Relaxed structures: CaPd2P2

In CaPd2P2, every Ca atom was replaced by La, Ce or Gd. Each began in the structure of CaPd2P2, and the atoms and the lattice relaxed within its symmetry.

CaPd2P2 (I4/mmm), relaxed in rVV10 (Quantum ESPRESSO):
{"group": "I4/mmm", "cell": {"a": 4.217, "c": 9.775}, "sites": [["Ca", "2a", 0, 0, 0], ["P", "4e", 0, 0, 0.3883], ["Pd", "4d", 0, 0.5, 0.25]]}

CaPd2P2 (I4/mmm), relaxed in AM05 (SIESTA):
{"group": "I4/mmm", "cell": {"a": 4.122, "c": 9.622}, "sites": [["Ca", "2a", 0, 0, 0], ["P", "4e", 0, 0, 0.3869], ["Pd", "4d", 0, 0.5, 0.25]]}

LaPd2P2 (I4/mmm), relaxed in rVV10 (Quantum ESPRESSO):
{"group": "I4/mmm", "cell": {"a": 4.271, "c": 10.052}, "sites": [["La", "2a", 0, 0, 0], ["P", "4e", 0, 0, 0.3871], ["Pd", "4d", 0, 0.5, 0.25]]}

LaPd2P2 (I4/mmm), relaxed in AM05 (SIESTA):
{"group": "I4/mmm", "cell": {"a": 4.17, "c": 9.878}, "sites": [["La", "2a", 0, 0, 0], ["P", "4e", 0, 0, 0.3854], ["Pd", "4d", 0, 0.5, 0.25]]}

CePd2P2 (I4/mmm), spin-polarized, relaxed in PBE (our DFT code):
{"group": "I4/mmm", "cell": {"a": 4.106, "c": 10.149}, "sites": [["Ce", "2a", 0, 0, 0], ["P", "4e", 0, 0, 0.3893], ["Pd", "4d", 0, 0.5, 0.25]]}

GdPd2P2 (I4/mmm), spin-polarized, relaxed in PBE (our DFT code):
{"group": "I4/mmm", "cell": {"a": 4.124, "c": 9.929}, "sites": [["Gd", "2a", 0, 0, 0], ["P", "4e", 0, 0, 0.3883], ["Pd", "4d", 0, 0.5, 0.25]]}

GdPd2P2 (I4/mmm), spin-polarized, relaxed in r2SCAN (VASP):
{"group": "I4/mmm", "cell": {"a": 4.103, "c": 9.877}, "sites": [["Gd", "2a", 0, 0, 0], ["P", "4e", 0, 0, 0.3891], ["Pd", "4d", 0, 0.5, 0.25]]}

GdPd2P2 (I4/mmm), held on the lattice of CaPd2P2, spin-polarized, relaxed in PBE (our DFT code):
{"group": "I4/mmm", "cell": {"a": 4.18, "c": 9.713}, "sites": [["Gd", "2a", 0, 0, 0], ["P", "4e", 0, 0, 0.3865], ["Pd", "4d", 0, 0.5, 0.25]]}
